Relaxed structures: Ni2AgCu5

A uniaxial stress strained Ni2AgCu5 along [100]. Positive strain is tensile. Indices refer to the conventional cell of the ordered crystal (Pmm2). The atoms and the rest of the lattice relaxed, so that the only stress is the imposed one.

Ni2AgCu5 (Pmm2), relaxed in r2SCAN:
{"group": "Pmm2", "cell": {"a": 2.599, "b": 3.484, "c": 10.505}, "sites": [["Ag", "1d", 0.5, 0.5, 0.1272], ["Cu", "1a", 0, 0, 0.5066], ["Cu", "1a", 0, 0, 0.7414], ["Cu", "1a", 0, 0, 0.9812], ["Cu", "1d", 0.5, 0.5, 0.3857], ["Cu", "1d", 0.5, 0.5, 0.8618], ["Ni", "1a", 0, 0, 0.2718], ["Ni", "1d", 0.5, 0.5, 0.6242]]}

Ni2AgCu5 (Pmm2), relaxed in PBEsol:
{"group": "Pmm2", "cell": {"a": 2.585, "b": 3.485, "c": 10.418}, "sites": [["Ag", "1d", 0.5, 0.5, 0.127], ["Cu", "1a", 0, 0, 0.5061], ["Cu", "1a", 0, 0, 0.742], ["Cu", "1a", 0, 0, 0.9829], ["Cu", "1d", 0.5, 0.5, 0.385], ["Cu", "1d", 0.5, 0.5, 0.8629], ["Ni", "1a", 0, 0, 0.2698], ["Ni", "1d", 0.5, 0.5, 0.6243]]}

Ni2AgCu5 (Pmm2), relaxed in HISS:
{"group": "Pmm2", "cell": {"a": 2.638, "b": 3.526, "c": 10.507}, "sites": [["Ag", "1d", 0.5, 0.5, 0.1285], ["Cu", "1a", 0, 0, 0.506], ["Cu", "1a", 0, 0, 0.7406], ["Cu", "1a", 0, 0, 0.9843], ["Cu", "1d", 0.5, 0.5, 0.3847], ["Cu", "1d", 0.5, 0.5, 0.8617], ["Ni", "1a", 0, 0, 0.2704], ["Ni", "1d", 0.5, 0.5, 0.6237]]}

Ni2AgCu5 (Pmm2), relaxed in HSE06:
{"group": "Pmm2", "cell": {"a": 2.636, "b": 3.536, "c": 10.526}, "sites": [["Ag", "1d", 0.5, 0.5, 0.1283], ["Cu", "1a", 0, 0, 0.506], ["Cu", "1a", 0, 0, 0.7409], ["Cu", "1a", 0, 0, 0.9842], ["Cu", "1d", 0.5, 0.5, 0.3846], ["Cu", "1d", 0.5, 0.5, 0.862], ["Ni", "1a", 0, 0, 0.2702], ["Ni", "1d", 0.5, 0.5, 0.6239]]}

Ni2AgCu5 (Pmm2), -1% uniaxial strain along [100], relaxed in r2SCAN:
{"group": "Pmm2", "cell": {"a": 2.573, "b": 3.516, "c": 10.485}, "sites": [["Ag", "1d", 0.5, 0.5, 0.1272], ["Cu", "1a", 0, 0, 0.5066], ["Cu", "1a", 0, 0, 0.7414], ["Cu", "1a", 0, 0, 0.9814], ["Cu", "1d", 0.5, 0.5, 0.3856], ["Cu", "1d", 0.5, 0.5, 0.862], ["Ni", "1a", 0, 0, 0.2716], ["Ni", "1d", 0.5, 0.5, 0.6242]]}

Ni2AgCu5 (Pmm2), -1% uniaxial strain along [100], relaxed in PBEsol:
{"group": "Pmm2", "cell": {"a": 2.559, "b": 3.516, "c": 10.402}, "sites": [["Ag", "1d", 0.5, 0.5, 0.127], ["Cu", "1a", 0, 0, 0.5061], ["Cu", "1a", 0, 0, 0.7421], ["Cu", "1a", 0, 0, 0.9831], ["Cu", "1d", 0.5, 0.5, 0.3848], ["Cu", "1d", 0.5, 0.5, 0.863], ["Ni", "1a", 0, 0, 0.2697], ["Ni", "1d", 0.5, 0.5, 0.6243]]}

Ni2AgCu5 (Pmm2), -1% uniaxial strain along [100], relaxed in HISS:
{"group": "Pmm2", "cell": {"a": 2.612, "b": 3.552, "c": 10.502}, "sites": [["Ag", "1d", 0.5, 0.5, 0.1285], ["Cu", "1a", 0, 0, 0.506], ["Cu", "1a", 0, 0, 0.7406], ["Cu", "1a", 0, 0, 0.9843], ["Cu", "1d", 0.5, 0.5, 0.3847], ["Cu", "1d", 0.5, 0.5, 0.8618], ["Ni", "1a", 0, 0, 0.2704], ["Ni", "1d", 0.5, 0.5, 0.6237]]}

Ni2AgCu5 (Pmm2), -1% uniaxial strain along [100], relaxed in HSE06:
{"group": "Pmm2", "cell": {"a": 2.61, "b": 3.563, "c": 10.518}, "sites": [["Ag", "1d", 0.5, 0.5, 0.1283], ["Cu", "1a", 0, 0, 0.506], ["Cu", "1a", 0, 0, 0.7408], ["Cu", "1a", 0, 0, 0.9843], ["Cu", "1d", 0.5, 0.5, 0.3845], ["Cu", "1d", 0.5, 0.5, 0.8621], ["Ni", "1a", 0, 0, 0.2702], ["Ni", "1d", 0.5, 0.5, 0.6239]]}

Ni2AgCu5 (Pmm2), -2% uniaxial strain along [100], relaxed in r2SCAN:
{"group": "Pmm2", "cell": {"a": 2.547, "b": 3.547, "c": 10.468}, "sites": [["Ag", "1d", 0.5, 0.5, 0.1272], ["Cu", "1a", 0, 0, 0.5066], ["Cu", "1a", 0, 0, 0.7415], ["Cu", "1a", 0, 0, 0.9815], ["Cu", "1d", 0.5, 0.5, 0.3855], ["Cu", "1d", 0.5, 0.5, 0.862], ["Ni", "1a", 0, 0, 0.2715], ["Ni", "1d", 0.5, 0.5, 0.6242]]}

Ni2AgCu5 (Pmm2), -2% uniaxial strain along [100], relaxed in PBEsol:
{"group": "Pmm2", "cell": {"a": 2.533, "b": 3.544, "c": 10.389}, "sites": [["Ag", "1d", 0.5, 0.5, 0.127], ["Cu", "1a", 0, 0, 0.5061], ["Cu", "1a", 0, 0, 0.7421], ["Cu", "1a", 0, 0, 0.9832], ["Cu", "1d", 0.5, 0.5, 0.3848], ["Cu", "1d", 0.5, 0.5, 0.863], ["Ni", "1a", 0, 0, 0.2696], ["Ni", "1d", 0.5, 0.5, 0.6242]]}

Ni2AgCu5 (Pmm2), -2% uniaxial strain along [100], relaxed in HISS:
{"group": "Pmm2", "cell": {"a": 2.585, "b": 3.584, "c": 10.49}, "sites": [["Ag", "1d", 0.5, 0.5, 0.1285], ["Cu", "1a", 0, 0, 0.5059], ["Cu", "1a", 0, 0, 0.7406], ["Cu", "1a", 0, 0, 0.9845], ["Cu", "1d", 0.5, 0.5, 0.3846], ["Cu", "1d", 0.5, 0.5, 0.862], ["Ni", "1a", 0, 0, 0.2703], ["Ni", "1d", 0.5, 0.5, 0.6238]]}

Ni2AgCu5 (Pmm2), -2% uniaxial strain along [100], relaxed in HSE06:
{"group": "Pmm2", "cell": {"a": 2.584, "b": 3.597, "c": 10.503}, "sites": [["Ag", "1d", 0.5, 0.5, 0.1283], ["Cu", "1a", 0, 0, 0.5059], ["Cu", "1a", 0, 0, 0.7409], ["Cu", "1a", 0, 0, 0.9844], ["Cu", "1d", 0.5, 0.5, 0.3844], ["Cu", "1d", 0.5, 0.5, 0.8623], ["Ni", "1a", 0, 0, 0.2699], ["Ni", "1d", 0.5, 0.5, 0.6239]]}

Ni2AgCu5 (Pmm2), -3% uniaxial strain along [100], relaxed in r2SCAN:
{"group": "Pmm2", "cell": {"a": 2.521, "b": 3.577, "c": 10.453}, "sites": [["Ag", "1d", 0.5, 0.5, 0.1272], ["Cu", "1a", 0, 0, 0.5066], ["Cu", "1a", 0, 0, 0.7415], ["Cu", "1a", 0, 0, 0.9815], ["Cu", "1d", 0.5, 0.5, 0.3855], ["Cu", "1d", 0.5, 0.5, 0.8621], ["Ni", "1a", 0, 0, 0.2714], ["Ni", "1d", 0.5, 0.5, 0.6242]]}

Ni2AgCu5 (Pmm2), -3% uniaxial strain along [100], relaxed in PBEsol:
{"group": "Pmm2", "cell": {"a": 2.507, "b": 3.573, "c": 10.375}, "sites": [["Ag", "1d", 0.5, 0.5, 0.127], ["Cu", "1a", 0, 0, 0.5061], ["Cu", "1a", 0, 0, 0.7421], ["Cu", "1a", 0, 0, 0.9833], ["Cu", "1d", 0.5, 0.5, 0.3847], ["Cu", "1d", 0.5, 0.5, 0.8631], ["Ni", "1a", 0, 0, 0.2694], ["Ni", "1d", 0.5, 0.5, 0.6242]]}

Ni2AgCu5 (Pmm2), -3% uniaxial strain along [100], relaxed in HISS:
{"group": "Pmm2", "cell": {"a": 2.559, "b": 3.62, "c": 10.469}, "sites": [["Ag", "1d", 0.5, 0.5, 0.1285], ["Cu", "1a", 0, 0, 0.5059], ["Cu", "1a", 0, 0, 0.7407], ["Cu", "1a", 0, 0, 0.9846], ["Cu", "1d", 0.5, 0.5, 0.3844], ["Cu", "1d", 0.5, 0.5, 0.8622], ["Ni", "1a", 0, 0, 0.27], ["Ni", "1d", 0.5, 0.5, 0.6237]]}

Ni2AgCu5 (Pmm2), -3% uniaxial strain along [100], relaxed in HSE06:
{"group": "Pmm2", "cell": {"a": 2.557, "b": 3.632, "c": 10.484}, "sites": [["Ag", "1d", 0.5, 0.5, 0.1283], ["Cu", "1a", 0, 0, 0.5059], ["Cu", "1a", 0, 0, 0.741], ["Cu", "1a", 0, 0, 0.9846], ["Cu", "1d", 0.5, 0.5, 0.3843], ["Cu", "1d", 0.5, 0.5, 0.8625], ["Ni", "1a", 0, 0, 0.2697], ["Ni", "1d", 0.5, 0.5, 0.6238]]}

Ni2AgCu5 (Pmm2), -3% uniaxial strain along [100], other dimensions held, relaxed in r2SCAN:
{"group": "Pmm2", "cell": {"a": 2.521, "b": 3.484, "c": 10.504}, "sites": [["Ag", "1d", 0.5, 0.5, 0.1271], ["Cu", "1a", 0, 0, 0.5068], ["Cu", "1a", 0, 0, 0.7413], ["Cu", "1a", 0, 0, 0.981], ["Cu", "1d", 0.5, 0.5, 0.3859], ["Cu", "1d", 0.5, 0.5, 0.8618], ["Ni", "1a", 0, 0, 0.272], ["Ni", "1d", 0.5, 0.5, 0.6241]]}

Ni2AgCu5 (Pmm2), -3% uniaxial strain along [100], other dimensions held, relaxed in PBEsol:
{"group": "Pmm2", "cell": {"a": 2.507, "b": 3.485, "c": 10.418}, "sites": [["Ag", "1d", 0.5, 0.5, 0.127], ["Cu", "1a", 0, 0, 0.5063], ["Cu", "1a", 0, 0, 0.742], ["Cu", "1a", 0, 0, 0.9826], ["Cu", "1d", 0.5, 0.5, 0.3851], ["Cu", "1d", 0.5, 0.5, 0.8627], ["Ni", "1a", 0, 0, 0.2701], ["Ni", "1d", 0.5, 0.5, 0.6242]]}

Ni2AgCu5 (Pmm2), -3% uniaxial strain along [100], other dimensions held, relaxed in HISS:
{"group": "Pmm2", "cell": {"a": 2.559, "b": 3.526, "c": 10.508}, "sites": [["Ag", "1d", 0.5, 0.5, 0.1284], ["Cu", "1a", 0, 0, 0.5061], ["Cu", "1a", 0, 0, 0.7405], ["Cu", "1a", 0, 0, 0.9838], ["Cu", "1d", 0.5, 0.5, 0.3848], ["Cu", "1d", 0.5, 0.5, 0.8618], ["Ni", "1a", 0, 0, 0.2708], ["Ni", "1d", 0.5, 0.5, 0.6238]]}

Ni2AgCu5 (Pmm2), -3% uniaxial strain along [100], other dimensions held, relaxed in HSE06:
{"group": "Pmm2", "cell": {"a": 2.557, "b": 3.536, "c": 10.527}, "sites": [["Ag", "1d", 0.5, 0.5, 0.1282], ["Cu", "1a", 0, 0, 0.5062], ["Cu", "1a", 0, 0, 0.7408], ["Cu", "1a", 0, 0, 0.9838], ["Cu", "1d", 0.5, 0.5, 0.3847], ["Cu", "1d", 0.5, 0.5, 0.862], ["Ni", "1a", 0, 0, 0.2705], ["Ni", "1d", 0.5, 0.5, 0.6239]]}
